Relaxed structures from a DFT study of As on O's site in HfO2 (Pca21)

They can include metastable forms and reference structures, such as a clean host or a free molecule. Learned potentials proposed many of the starting structures, and made any amorphous part.

A periodic cell (AsHf64O127, charge +3), relaxed in r2SCAN:
192
Lattice="0 10.0601 10.1175 0 10.0601 -10.1175 -10.4923 10.0601 0" pbc="T T T"
O -9.146 19.834 -8.97
O -3.883 14.882 -8.852
O -1.181 10.316 -8.839
O -6.493 15.331 -8.842
O -1.805 12.996 -8.28
O -7.251 18.092 -8.166
Hf -0.215 8.849 -7.578
Hf -2.783 11.277 -7.57
Hf -5.44 13.938 -7.572
Hf -8.061 16.271 -7.556
O -1.394 10.261 -6.312
O -4.061 14.922 -6.307
O -6.68 15.267 -6.31
O -9.231 19.831 -6.326
O -6.557 20.221 -6.218
O -8.61 22.333 -5.881
O -0.719 7.888 -5.769
O -3.321 12.245 -5.761
O -5.955 12.923 -5.757
O -0.705 12.953 -5.79
O -3.408 17.34 -5.816
O -8.571 17.216 -5.703
O -5.96 17.893 -5.744
Hf -5.076 11.244 -5.053
Hf -2.462 8.884 -5.045
Hf -7.709 13.916 -5.043
Hf -2.469 13.904 -4.991
Hf -5.083 16.237 -5.013
Hf -10.338 16.254 -5.042
Hf -7.68 18.86 -4.957
Hf -10.381 21.268 -5.009
O -1.214 5.218 -3.777
O -3.841 9.875 -3.787
O -1.222 10.25 -3.782
O -6.46 10.269 -3.788
O -9.101 14.888 -3.787
O -3.832 14.899 -3.761
O -6.467 15.27 -3.77
O -1.192 15.261 -3.756
O -3.834 19.935 -3.773
O -9.089 19.952 -3.805
O -9.056 24.995 -3.755
O -6.454 20.3 -3.744
O -1.915 17.919 -3.264
O -9.77 22.316 -3.301
O -7.157 22.967 -3.265
O -1.921 7.892 -3.241
O -4.55 12.239 -3.228
O -7.186 12.931 -3.203
O -1.913 12.9 -3.236
O -9.79 17.265 -3.225
O -4.539 17.26 -3.221
O -7.16 17.939 -3.188
Hf -0.181 3.842 -2.521
Hf -2.785 6.207 -2.516
Hf -5.413 8.895 -2.536
Hf -0.181 8.887 -2.508
Hf -8.038 11.225 -2.535
Hf -2.808 11.229 -2.509
Hf -5.43 13.911 -2.498
Hf -0.164 13.913 -2.497
Hf -8.058 16.247 -2.527
Hf -2.807 16.262 -2.492
Hf -5.403 18.944 -2.48
Hf -8.036 21.284 -2.505
O -1.393 5.194 -1.262
O -4.04 9.86 -1.254
O -6.661 10.245 -1.267
O -1.423 10.256 -1.261
O -9.268 14.884 -1.268
O -9.284 19.938 -1.269
O -4.059 14.9 -1.233
O -6.671 15.295 -1.249
O -1.423 15.281 -1.241
O -4.028 19.936 -1.239
O -6.658 20.311 -1.236
O -9.291 24.963 -1.247
O -0.701 2.827 -0.679
O -3.329 7.191 -0.697
O -5.963 7.844 -0.739
O -0.721 7.909 -0.706
O -3.35 12.243 -0.708
O -6.016 12.911 -0.676
O -0.72 12.917 -0.709
O -8.589 17.265 -0.71
O -3.346 17.257 -0.689
O -5.948 17.944 -0.683
O -0.71 17.957 -0.703
O -8.584 22.308 -0.732
O -3.317 22.291 -0.699
O -5.948 22.978 -0.707
O -8.57 27.277 -0.675
O -8.634 12.195 -0.624
Hf -7.665 8.814 -0.074
Hf -10.375 11.101 -0.145
Hf -7.743 13.948 -0.059
Hf -2.456 3.858 0
Hf -5.079 6.152 -0.033
Hf -2.461 8.9 0.017
Hf -5.052 11.243 -0.011
Hf -2.459 13.926 0.021
Hf -5.1 16.247 0.044
Hf -10.319 16.303 -0.029
Hf -2.478 18.929 0.017
Hf -7.69 18.952 0.017
Hf -10.321 21.299 0.012
Hf -5.071 21.303 0.034
Hf -7.714 23.977 0.025
Hf -10.341 26.31 0.024
O -1.369 5.429 1.224
O -6.338 10.121 1.214
O -3.806 9.904 1.284
O -1.2 10.269 1.266
O -9.157 14.935 1.251
O -3.847 14.9 1.292
O -6.503 15.144 1.291
O -1.23 15.286 1.282
O -9.073 19.936 1.265
O -3.808 19.95 1.286
O -6.442 20.303 1.284
O -9.095 24.959 1.279
O -4.601 7.19 1.762
O -4.649 12.238 1.828
O -1.947 12.93 1.823
O -9.835 17.261 1.833
O -4.562 17.251 1.833
O -7.165 17.93 1.817
O -1.941 17.968 1.821
O -9.788 22.303 1.816
O -4.5 22.319 1.831
O -7.152 22.979 1.81
O -1.977 7.965 1.876
O -7.481 12.744 1.899
O -9.816 27.295 1.856
Hf -2.91 6.285 2.523
Hf -0.187 8.918 2.542
Hf -7.843 10.6 2.474
Hf -2.797 11.252 2.549
As -9.207 12.595 2.535
Hf -0.179 13.919 2.547
Hf -2.805 16.261 2.544
Hf -8.047 21.3 2.542
Hf -0.426 4.309 2.613
Hf -5.31 8.823 2.611
Hf -5.396 13.932 2.615
Hf -8.079 16.309 2.567
Hf -5.407 18.958 2.551
O -4.014 9.902 3.823
O -1.418 10.286 3.796
O -4.062 14.921 3.804
O -6.695 15.29 3.814
O -1.435 15.282 3.808
O -9.289 19.956 3.785
O -4.018 19.954 3.795
O -6.653 20.322 3.798
O -9.298 24.966 3.798
O -1.529 5.365 3.89
O -9.355 15.028 3.853
O -3.36 12.267 4.342
O -3.334 17.27 4.348
O -0.703 7.942 4.381
O -5.99 12.918 4.366
O -0.709 12.929 4.361
O -8.578 17.312 4.359
O -5.945 17.969 4.359
O -8.58 22.299 4.356
Hf -2.456 8.913 5.062
Hf -5.066 11.246 5.107
Hf -2.448 13.924 5.083
Hf -7.671 13.995 5.139
Hf -5.066 16.302 5.088
Hf -7.694 18.98 5.065
Hf -10.324 21.3 5.068
Hf -10.331 16.355 5.163
O -1.226 10.256 6.327
O -3.833 14.911 6.329
O -6.449 15.283 6.338
O -9.084 19.939 6.303
O -4.534 12.233 6.892
O -1.919 12.918 6.885
O -9.765 17.273 6.925
O -4.535 17.265 6.884
O -7.165 17.96 6.888
O -9.798 22.267 6.916
Hf -0.2 8.874 7.561
Hf -2.808 11.243 7.597
Hf -5.411 13.906 7.609
Hf -8.021 16.269 7.627
O -1.41 10.23 8.838
O -4.016 14.881 8.845
O -9.266 19.882 8.784
O -6.651 15.255 8.857

A periodic cell (AsHf64O127, atomic moments summing to 0.7 μB), relaxed in r2SCAN:
192
Lattice="0 10.0601 10.1175 0 10.0601 -10.1175 -10.4923 10.0601 0" pbc="T T T"
O -1.229 10.237 -8.941
O -3.882 14.902 -8.871
O -6.47 15.286 -8.86
O -9.033 19.848 -8.917
O -7.147 17.941 -8.288
O -2.021 13.055 -8.242
Hf -0.14 8.918 -7.613
Hf -2.804 11.27 -7.599
Hf -5.429 13.923 -7.59
Hf -8.046 16.262 -7.582
O -1.4 10.254 -6.361
O -4.06 14.921 -6.327
O -6.668 15.263 -6.328
O -9.16 19.794 -6.319
O -0.687 7.898 -5.793
O -3.314 12.233 -5.767
O -5.947 12.918 -5.775
O -3.378 17.312 -5.803
O -5.956 17.913 -5.777
O -8.545 17.204 -5.732
O -0.698 13.082 -5.57
O -8.435 22.203 -5.637
Hf -2.426 8.904 -5.077
Hf -5.065 11.24 -5.064
Hf -7.701 13.916 -5.061
Hf -10.32 16.272 -5.062
Hf -10.271 21.357 -5.148
Hf -2.47 13.917 -5.008
Hf -5.082 16.252 -5.038
Hf -7.69 18.903 -5.019
O -1.206 5.221 -3.803
O -3.825 9.872 -3.81
O -6.444 10.247 -3.804
O -1.199 10.288 -3.842
O -9.085 14.887 -3.791
O -3.848 14.916 -3.776
O -6.466 15.274 -3.784
O -1.211 15.306 -3.752
O -9.089 19.932 -3.806
O -3.822 19.937 -3.796
O -6.448 20.302 -3.777
O -9.059 24.975 -3.776
O -1.907 7.903 -3.266
O -7.165 12.91 -3.258
O -1.919 17.931 -3.277
O -4.548 12.232 -3.247
O -1.964 12.958 -3.173
O -9.79 17.262 -3.24
O -4.541 17.27 -3.242
O -7.166 17.935 -3.212
O -9.789 22.295 -3.244
O -7.148 22.993 -3.215
Hf -0.167 8.924 -2.57
Hf -8.019 11.213 -2.564
Hf -0.18 3.85 -2.542
Hf -2.778 6.214 -2.537
Hf -5.403 8.883 -2.54
Hf -2.788 11.232 -2.539
Hf -5.434 13.908 -2.512
Hf -0.174 13.909 -2.527
Hf -8.052 16.246 -2.522
Hf -2.802 16.261 -2.51
Hf -5.418 18.944 -2.511
Hf -8.052 21.294 -2.549
O -1.401 5.209 -1.276
O -4.026 9.866 -1.276
O -6.644 10.25 -1.268
O -1.408 10.254 -1.291
O -9.294 14.885 -1.255
O -4.056 14.894 -1.257
O -9.279 19.931 -1.281
O -4.043 19.935 -1.267
O -6.664 20.314 -1.264
O -9.287 24.958 -1.262
O -6.687 15.257 -1.25
O -1.422 15.281 -1.247
O -0.757 2.812 -0.786
O -5.932 7.866 -0.751
O -8.598 12.209 -0.762
O -3.316 7.198 -0.722
O -0.705 7.908 -0.73
O -3.336 12.226 -0.711
O -5.978 12.909 -0.705
O -0.702 12.922 -0.706
O -3.342 17.248 -0.711
O -8.578 17.262 -0.714
O -5.953 17.943 -0.707
O -0.703 17.942 -0.738
O -8.567 22.289 -0.722
O -3.332 22.289 -0.711
O -5.941 22.987 -0.707
O -8.554 27.287 -0.697
Hf -10.34 11.151 -0.218
Hf -2.465 3.858 -0.001
Hf -5.079 6.176 -0.027
Hf -7.666 8.845 -0.02
Hf -2.445 8.894 -0.008
Hf -5.058 11.232 -0.008
Hf -7.733 13.882 0.025
Hf -2.452 13.916 0.003
Hf -5.091 16.247 0.014
Hf -10.314 16.299 -0.035
Hf -2.465 18.928 0
Hf -7.695 18.956 -0.008
Hf -10.313 21.299 -0.012
Hf -5.084 21.293 0.002
Hf -7.704 23.972 0.003
Hf -10.323 26.32 0.008
O -1.316 5.376 1.224
O -1.202 10.263 1.241
O -9.079 19.929 1.249
O -3.817 9.877 1.256
O -6.394 10.192 1.268
O -9.116 14.945 1.285
O -3.839 14.902 1.264
O -6.477 15.244 1.272
O -1.212 15.279 1.265
O -3.834 19.935 1.259
O -6.46 20.305 1.259
O -9.083 24.956 1.265
O -4.557 7.203 1.766
O -1.948 7.942 1.846
O -4.557 12.228 1.812
O -7.219 12.851 1.823
O -1.924 12.925 1.813
O -9.816 17.255 1.834
O -4.546 17.262 1.807
O -7.166 17.952 1.808
O -1.907 17.952 1.8
O -9.787 22.291 1.806
O -4.563 22.28 1.821
O -7.17 22.98 1.807
O -9.791 27.314 1.83
As -10.077 12.118 2.116
Hf -2.878 6.259 2.515
Hf -0.177 8.906 2.525
Hf -2.79 11.24 2.521
Hf -5.431 13.905 2.543
Hf -0.17 13.919 2.527
Hf -2.791 16.272 2.526
Hf -5.406 18.956 2.526
Hf -8.043 21.293 2.524
Hf -0.286 4.296 2.626
Hf -5.372 8.852 2.554
Hf -7.854 11.042 2.567
Hf -8.027 16.293 2.551
O -4.007 9.88 3.791
O -1.404 10.269 3.772
O -4.046 14.907 3.782
O -9.294 14.988 3.846
O -6.672 15.267 3.798
O -1.418 15.284 3.786
O -9.278 19.946 3.767
O -4.024 19.95 3.776
O -6.649 20.314 3.783
O -9.292 24.951 3.793
O -1.504 5.362 3.873
O -6.557 10.193 3.852
O -3.321 12.236 4.335
O -5.924 12.919 4.349
O -0.699 12.926 4.337
O -3.32 17.272 4.331
O -5.94 17.947 4.327
O -8.569 22.292 4.336
O -0.686 7.933 4.371
O -8.569 17.296 4.351
Hf -2.449 8.903 5.041
Hf -2.448 13.924 5.047
Hf -10.318 21.297 5.043
Hf -5.049 11.233 5.077
Hf -7.686 13.901 5.095
Hf -10.318 16.328 5.146
Hf -5.062 16.267 5.057
Hf -7.68 18.959 5.051
O -1.212 10.254 6.296
O -3.82 14.908 6.313
O -6.435 15.277 6.323
O -9.075 19.932 6.277
O -1.921 12.917 6.841
O -4.536 12.233 6.876
O -9.762 17.265 6.902
O -4.526 17.262 6.862
O -7.155 17.947 6.864
O -9.792 22.267 6.876
Hf -0.195 8.87 7.546
Hf -2.802 11.247 7.579
Hf -5.408 13.916 7.592
Hf -8.016 16.256 7.604
O -1.432 10.199 8.788
O -4.02 14.898 8.838
O -6.648 15.268 8.849
O -9.239 19.852 8.765

A periodic cell (AsHf64O127, charge +2, atomic moments summing to 0.8 μB), relaxed in r2SCAN:
192
Lattice="0 10.0601 10.1175 0 10.0601 -10.1175 -10.4923 10.0601 0" pbc="T T T"
O -1.213 10.279 -8.898
O -3.83 14.86 -8.857
O -6.45 15.29 -8.855
O -7.174 17.973 -8.279
O -1.723 12.83 -8.171
As -0.041 11.932 -8.066
Hf -0.168 8.863 -7.558
Hf -5.425 13.929 -7.582
Hf -8.035 16.265 -7.581
Hf -2.918 11.15 -7.526
O -1.461 10.204 -6.31
O -4.035 14.912 -6.324
O -6.655 15.273 -6.33
O -9.202 19.844 -6.315
O -0.696 7.878 -5.786
O -3.33 12.23 -5.76
O -5.948 12.921 -5.781
O -8.561 17.222 -5.751
O -3.367 17.303 -5.807
O -5.957 17.927 -5.772
O -8.537 22.276 -5.789
O -0.678 13.084 -5.641
Hf -7.697 13.921 -5.064
Hf -10.317 16.255 -5.056
Hf -10.312 21.334 -5.112
Hf -2.456 8.869 -5.025
Hf -5.09 11.253 -5.029
Hf -2.461 13.917 -5.011
Hf -5.077 16.258 -5.041
Hf -7.697 18.899 -5.016
O -1.214 5.228 -3.803
O -3.832 9.877 -3.793
O -6.449 10.245 -3.786
O -1.198 10.274 -3.814
O -9.087 14.882 -3.789
O -3.844 14.909 -3.781
O -6.466 15.279 -3.787
O -1.209 15.296 -3.769
O -9.087 19.947 -3.809
O -3.827 19.934 -3.793
O -6.45 20.299 -3.788
O -9.054 24.983 -3.762
O -7.161 12.908 -3.266
O -1.914 17.924 -3.278
O -9.773 22.309 -3.28
O -1.905 7.898 -3.245
O -4.55 12.236 -3.233
O -1.942 12.939 -3.21
O -9.785 17.265 -3.245
O -4.538 17.268 -3.246
O -7.169 17.942 -3.214
O -7.145 22.974 -3.249
Hf -0.174 3.861 -2.555
Hf -8.002 11.211 -2.575
Hf -2.79 6.216 -2.545
Hf -5.409 8.882 -2.519
Hf -0.161 8.916 -2.548
Hf -2.79 11.235 -2.522
Hf -5.432 13.917 -2.51
Hf -0.165 13.913 -2.526
Hf -8.053 16.253 -2.519
Hf -2.8 16.251 -2.52
Hf -5.416 18.943 -2.515
Hf -8.046 21.292 -2.538
O -1.409 5.223 -1.283
O -4.028 9.865 -1.264
O -1.407 10.251 -1.278
O -4.051 14.902 -1.261
O -6.68 15.27 -1.255
O -1.415 15.284 -1.256
O -9.275 19.935 -1.277
O -4.035 19.939 -1.264
O -6.653 20.318 -1.267
O -9.28 24.961 -1.256
O -6.649 10.255 -1.25
O -9.298 14.896 -1.248
O -0.761 2.845 -0.789
O -8.606 12.224 -0.772
O -3.326 7.194 -0.718
O -5.953 7.878 -0.72
O -0.704 7.9 -0.72
O -3.337 12.232 -0.707
O -5.983 12.916 -0.7
O -0.703 12.918 -0.719
O -8.582 17.261 -0.7
O -3.343 17.254 -0.718
O -5.952 17.946 -0.707
O -0.708 17.95 -0.734
O -8.569 22.296 -0.73
O -3.317 22.292 -0.708
O -5.94 22.98 -0.715
O -8.548 27.298 -0.68
Hf -10.328 11.169 -0.344
Hf -2.467 3.894 -0.066
Hf -5.076 6.189 -0.021
Hf -7.682 8.876 0.01
Hf -2.447 8.896 -0.004
Hf -5.064 11.234 -0.002
Hf -7.727 13.899 0.004
Hf -2.447 13.918 0.003
Hf -5.095 16.247 0.012
Hf -10.318 16.298 -0.018
Hf -2.471 18.904 -0.018
Hf -7.695 18.964 -0.015
Hf -10.316 21.3 -0.002
Hf -5.078 21.292 -0.006
Hf -7.7 23.97 0.013
Hf -10.316 26.321 -0.001
O -1.298 5.277 1.24
O -9.058 10.011 1.222
O -1.204 10.257 1.249
O -3.822 9.872 1.265
O -6.409 10.222 1.292
O -9.115 14.903 1.309
O -3.839 14.899 1.26
O -6.483 15.246 1.271
O -1.206 15.291 1.266
O -9.08 19.921 1.253
O -3.855 19.896 1.264
O -6.457 20.317 1.263
O -9.075 24.973 1.27
O -4.564 7.186 1.779
O -1.934 7.916 1.83
O -4.575 12.232 1.817
O -7.294 12.865 1.811
O -1.923 12.926 1.811
O -4.554 17.249 1.812
O -7.177 17.957 1.8
O -1.919 17.966 1.8
O -9.778 22.3 1.802
O -4.488 22.308 1.81
O -7.146 22.976 1.81
O -9.775 27.355 1.806
O -9.825 17.221 1.855
Hf -2.864 6.257 2.517
Hf -5.381 8.858 2.549
Hf -0.174 8.904 2.529
Hf -2.796 11.243 2.523
Hf -5.434 13.91 2.541
Hf -0.172 13.92 2.529
Hf -2.8 16.261 2.525
Hf -5.441 18.929 2.525
Hf -8.048 21.294 2.531
Hf -7.874 11.11 2.62
Hf -8.014 16.301 2.554
Hf -0.201 4.317 2.679
O -1.456 5.369 3.846
O -4.027 9.882 3.795
O -6.593 10.208 3.834
O -1.415 10.264 3.771
O -4.055 14.899 3.778
O -6.669 15.266 3.803
O -1.421 15.281 3.785
O -4.074 19.934 3.8
O -9.288 19.954 3.768
O -6.665 20.313 3.795
O -9.285 24.96 3.79
O -9.253 15.008 3.88
O -3.331 12.237 4.338
O -5.964 12.894 4.323
O -0.7 12.93 4.343
O -8.571 17.309 4.347
O -3.327 17.26 4.335
O -5.955 17.934 4.322
O -8.574 22.297 4.349
O -0.686 7.944 4.382
Hf -2.458 8.905 5.042
Hf -2.452 13.922 5.047
Hf -10.325 21.296 5.045
Hf -5.052 11.235 5.079
Hf -7.69 13.914 5.096
Hf -5.071 16.262 5.058
Hf -7.686 18.961 5.058
Hf -10.309 16.356 5.164
O -1.222 10.255 6.295
O -3.829 14.906 6.314
O -6.439 15.273 6.326
O -9.081 19.934 6.278
O -1.922 12.925 6.847
O -4.535 12.235 6.872
O -9.756 17.265 6.915
O -4.529 17.268 6.864
O -7.151 17.947 6.87
O -9.806 22.246 6.915
Hf -0.199 8.865 7.533
Hf -2.806 11.25 7.568
Hf -5.415 13.912 7.588
Hf -8.005 16.262 7.622
O -1.429 10.201 8.785
O -4.007 14.885 8.842
O -9.217 19.821 8.761
O -6.635 15.266 8.856

A periodic cell (AsHf64O127, charge +5), relaxed in r2SCAN:
192
Lattice="0 10.0601 10.1175 0 10.0601 -10.1175 -10.4923 10.0601 0" pbc="T T T"
O -6.467 15.29 -8.852
O -0.588 10.167 -8.771
O -3.837 14.892 -8.839
O -7.176 17.955 -8.363
O -1.735 12.766 -8.275
Hf -5.453 13.954 -7.576
Hf -8.026 16.228 -7.626
Hf -2.994 11.301 -7.469
As -0.025 11.176 -7.351
Hf -0.165 8.427 -7.301
O -9.168 20.003 -7.134
O -1.627 9.927 -6.489
O -4.039 14.916 -6.314
O -6.686 15.292 -6.319
O -6.624 20.199 -6.199
O -8.817 17.482 -5.992
O -5.959 12.941 -5.791
O -3.354 17.282 -5.77
O -6.029 17.863 -5.803
O -3.339 12.27 -5.723
O -0.708 13.163 -5.731
O -8.721 22.314 -5.697
O -0.832 7.756 -5.574
Hf -7.693 13.903 -5.061
Hf -2.479 14.019 -5.07
Hf -2.578 8.837 -5.006
Hf -5.153 11.275 -5.001
Hf -10.326 16.155 -4.994
Hf -5.084 16.258 -5.038
Hf -7.681 18.867 -4.953
Hf -0.051 11.637 -4.589
O -9.141 20.067 -4.004
O -1.236 5.224 -3.78
O -3.887 9.886 -3.772
O -1.282 10.211 -3.832
O -6.474 10.25 -3.777
O -9.083 14.888 -3.786
O -3.833 14.897 -3.763
O -6.469 15.281 -3.788
O -1.264 15.312 -3.79
O -3.828 19.937 -3.779
O -9.114 24.963 -3.788
O -6.448 20.275 -3.736
O -1.706 12.761 -3.42
O -7.129 12.894 -3.289
O -9.742 17.291 -3.289
O -4.543 17.271 -3.251
O -7.122 22.945 -3.312
O -1.962 7.9 -3.18
O -4.501 12.266 -3.23
O -7.161 17.933 -3.248
O -1.903 17.968 -3.231
O -9.693 22.395 -2.993
Hf -0.201 8.868 -2.55
Hf -0.189 3.875 -2.542
Hf -2.817 6.206 -2.507
Hf -5.407 8.898 -2.548
Hf -8 11.247 -2.532
Hf -2.827 11.218 -2.51
Hf -5.409 13.936 -2.512
Hf -0.204 14.038 -2.452
Hf -8.048 16.253 -2.496
Hf -2.813 16.294 -2.527
Hf -5.378 18.95 -2.48
Hf -7.971 21.269 -2.504
O -9.256 19.918 -1.352
O -1.427 5.237 -1.265
O -4.026 9.876 -1.26
O -6.622 10.249 -1.254
O -1.395 10.272 -1.287
O -9.3 14.938 -1.272
O -4.037 14.934 -1.25
O -6.652 15.301 -1.274
O -1.432 15.284 -1.262
O -9.262 24.952 -1.26
O -4.008 19.931 -1.245
O -6.626 20.314 -1.234
O -0.737 2.922 -0.761
O -8.569 12.3 -0.793
O -8.56 27.305 -0.752
O -3.348 7.199 -0.692
O -5.94 7.871 -0.744
O -0.711 7.912 -0.737
O -3.343 12.247 -0.738
O -5.967 12.934 -0.741
O -0.722 12.941 -0.704
O -8.578 17.272 -0.707
O -3.332 17.302 -0.733
O -0.708 17.92 -0.739
O -5.963 17.953 -0.723
O -8.526 22.245 -0.658
O -3.317 22.309 -0.714
O -5.94 22.961 -0.727
Hf -10.296 11.36 -0.218
Hf -2.481 3.89 -0.02
Hf -5.062 6.173 0.005
Hf -7.572 8.788 -0.049
Hf -2.46 8.913 -0.004
Hf -5.091 11.255 0.006
Hf -2.456 13.902 0.035
Hf -7.693 13.982 -0.037
Hf -10.328 16.311 -0.003
Hf -5.08 16.296 -0.003
Hf -2.42 18.878 0.024
Hf -7.695 18.96 0.016
Hf -10.312 21.294 -0.022
Hf -5.052 21.288 0.007
Hf -7.689 23.943 0.016
Hf -10.316 26.292 -0.023
O -1.263 5.237 1.244
O -9.089 19.937 1.246
O -3.889 9.868 1.267
O -6.569 10.297 1.32
O -1.234 10.269 1.253
O -9.11 14.91 1.267
O -3.855 14.912 1.267
O -1.205 15.264 1.263
O -6.468 15.37 1.253
O -3.687 19.982 1.282
O -6.404 20.303 1.285
O -9.077 24.937 1.263
O -9.53 12.216 1.669
O -7.106 13.051 1.706
O -9.715 27.297 1.664
O -4.584 7.2 1.815
O -1.936 7.918 1.806
O -4.563 12.25 1.788
O -1.947 12.927 1.841
O -9.813 17.263 1.828
O -4.512 17.308 1.778
O -1.843 17.877 1.796
O -7.187 17.976 1.826
O -9.81 22.284 1.812
O -4.545 22.346 1.803
O -7.163 22.983 1.833
Hf -0.2 4.084 2.537
Hf -2.844 6.278 2.522
Hf -0.189 8.917 2.533
Hf -2.826 11.228 2.533
Hf -0.182 13.894 2.539
Hf -5.398 13.988 2.473
Hf -2.829 16.227 2.536
Hf -8.045 16.295 2.54
Hf -8.063 21.3 2.543
Hf -5.444 8.87 2.551
Hf -5.454 18.927 2.572
Hf -7.59 11.53 2.842
O -1.412 5.322 3.749
O -4.055 9.861 3.807
O -1.442 10.277 3.81
O -9.28 14.947 3.801
O -4.065 14.889 3.806
O -6.659 15.233 3.797
O -1.43 15.275 3.798
O -9.32 19.943 3.815
O -4.174 20.002 3.836
O -6.728 20.315 3.822
O -9.269 24.999 3.789
O -6.176 12.691 4.089
O -3.403 12.254 4.335
O -3.404 17.271 4.285
O -6.001 17.931 4.335
O -0.714 7.922 4.354
O -0.716 12.933 4.374
O -8.587 17.269 4.354
O -8.605 22.305 4.353
Hf -2.444 8.895 5.075
Hf -5.043 11.193 5.11
Hf -2.475 13.903 5.07
Hf -7.731 13.966 5.102
Hf -10.326 16.323 5.08
Hf -5.102 16.262 5.07
Hf -7.733 18.958 5.076
Hf -10.343 21.3 5.091
O -3.856 14.903 6.331
O -6.478 15.256 6.316
O -1.211 10.254 6.372
O -9.084 19.928 6.39
O -4.541 17.275 6.841
O -4.528 12.235 6.862
O -1.922 12.92 6.869
O -9.787 17.258 6.883
O -7.156 17.948 6.88
O -9.797 22.272 6.935
Hf -0.165 8.866 7.62
Hf -2.786 11.24 7.611
Hf -5.415 13.908 7.604
Hf -8.021 16.267 7.591
O -1.388 10.273 8.936
O -4.024 14.886 8.866
O -6.642 15.267 8.85
O -9.226 19.9 9.021
